Relaxed structures: LiBiO3

In LiBiO3, every O atom was replaced by S or Se. Each began in the structure of LiBiO3, and the atoms and the lattice relaxed within its symmetry.

LiBiSe3 (R-3c), unstable to distortion according to a learned potential, relaxed in PBEsol:
{"group": "R-3c", "cell": {"a": 7.702, "c": 14.047}, "sites": [["Bi", "6b", 0, 0, 0], ["Li", "6a", 0, 0, 0.25], ["Se", "18e", 0, 0.3168, 0.25]]}
